Relaxed structures: Pb5Sn2Se7

The Sn and Pb atoms of Pb5Sn2Se7 were arranged in different patterns on the sites that they share. All patterns used one cell of 14 atoms with 7 of these sites, and the atoms and the lattice relaxed.

Pb5Sn2Se7 (Immm), Immm order with 43% unlike pairs, relaxed in PBEsol (VASP):
{"group": "Immm", "cell": {"a": 4.283, "b": 6.061, "c": 30.001}, "sites": [["Pb", "2a", 0, 0, 0], ["Pb", "4i", 0, 0, 0.1429], ["Pb", "4i", 0, 0, 0.2873], ["Se", "2d", 0, 0.5, 0], ["Se", "4j", 0, 0.5, 0.1393], ["Se", "4j", 0, 0.5, 0.2846], ["Se", "4j", 0, 0.5, 0.4284], ["Sn", "4i", 0, 0, 0.4298]]}

Pb5Sn2Se7 (Immm), Immm order with 43% unlike pairs, relaxed in SOGGA11 (VASP):
{"group": "Immm", "cell": {"a": 4.275, "b": 6.045, "c": 29.946}, "sites": [["Pb", "2a", 0, 0, 0], ["Pb", "4i", 0, 0, 0.1433], ["Pb", "4i", 0, 0, 0.2883], ["Se", "2d", 0, 0.5, 0], ["Se", "4j", 0, 0.5, 0.1378], ["Se", "4j", 0, 0.5, 0.2838], ["Se", "4j", 0, 0.5, 0.4283], ["Sn", "4i", 0, 0, 0.4306]]}

Pb5Sn2Se7 (Immm), Immm order with 48% unlike pairs, relaxed in r2SCAN (VASP):
{"group": "Immm", "cell": {"a": 4.337, "b": 6.138, "c": 30.379}, "sites": [["Pb", "2a", 0, 0, 0], ["Pb", "4i", 0, 0, 0.2851], ["Pb", "4i", 0, 0, 0.428], ["Se", "2d", 0, 0.5, 0], ["Se", "4j", 0, 0.5, 0.1437], ["Se", "4j", 0, 0.5, 0.2882], ["Se", "4j", 0, 0.5, 0.427], ["Sn", "4i", 0, 0, 0.1428]]}

Pb5Sn2Se7 (Immm), Immm order with 48% unlike pairs, relaxed in PBEsol (VASP):
{"group": "Immm", "cell": {"a": 4.283, "b": 6.061, "c": 30.004}, "sites": [["Pb", "2a", 0, 0, 0], ["Pb", "4i", 0, 0, 0.2848], ["Pb", "4i", 0, 0, 0.428], ["Se", "2d", 0, 0.5, 0], ["Se", "4j", 0, 0.5, 0.1438], ["Se", "4j", 0, 0.5, 0.2884], ["Se", "4j", 0, 0.5, 0.427], ["Sn", "4i", 0, 0, 0.1426]]}

Pb5Sn2Se7 (Immm), Immm order with 48% unlike pairs, relaxed in SOGGA11 (VASP):
{"group": "Immm", "cell": {"a": 4.273, "b": 6.047, "c": 29.958}, "sites": [["Pb", "2a", 0, 0, 0], ["Pb", "4i", 0, 0, 0.2841], ["Pb", "4i", 0, 0, 0.4278], ["Se", "2d", 0, 0.5, 0], ["Se", "4j", 0, 0.5, 0.1442], ["Se", "4j", 0, 0.5, 0.2894], ["Se", "4j", 0, 0.5, 0.4265], ["Sn", "4i", 0, 0, 0.1423]]}

Pb5Sn2Se7 (Immm), Immm order with 29% unlike pairs, relaxed in r2SCAN (VASP):
{"group": "Immm", "cell": {"a": 4.336, "b": 6.138, "c": 30.384}, "sites": [["Pb", "2a", 0, 0, 0], ["Pb", "4i", 0, 0, 0.1443], ["Pb", "4i", 0, 0, 0.4276], ["Se", "2d", 0, 0.5, 0], ["Se", "4j", 0, 0.5, 0.1452], ["Se", "4j", 0, 0.5, 0.2834], ["Se", "4j", 0, 0.5, 0.4278], ["Sn", "4i", 0, 0, 0.2851]]}

Pb5Sn2Se7 (Immm), Immm order with 29% unlike pairs, relaxed in PBEsol (VASP):
{"group": "Immm", "cell": {"a": 4.282, "b": 6.062, "c": 30.009}, "sites": [["Pb", "2a", 0, 0, 0], ["Pb", "4i", 0, 0, 0.1443], ["Pb", "4i", 0, 0, 0.4276], ["Se", "2d", 0, 0.5, 0], ["Se", "4j", 0, 0.5, 0.1453], ["Se", "4j", 0, 0.5, 0.2833], ["Se", "4j", 0, 0.5, 0.4278], ["Sn", "4i", 0, 0, 0.2853]]}

Pb5Sn2Se7 (Immm), Immm order with 29% unlike pairs, relaxed in SOGGA11 (VASP):
{"group": "Immm", "cell": {"a": 4.271, "b": 6.048, "c": 29.966}, "sites": [["Pb", "2a", 0, 0, 0], ["Pb", "4i", 0, 0, 0.1449], ["Pb", "4i", 0, 0, 0.4273], ["Se", "2d", 0, 0.5, 0], ["Se", "4j", 0, 0.5, 0.146], ["Se", "4j", 0, 0.5, 0.2827], ["Se", "4j", 0, 0.5, 0.4275], ["Sn", "4i", 0, 0, 0.2854]]}
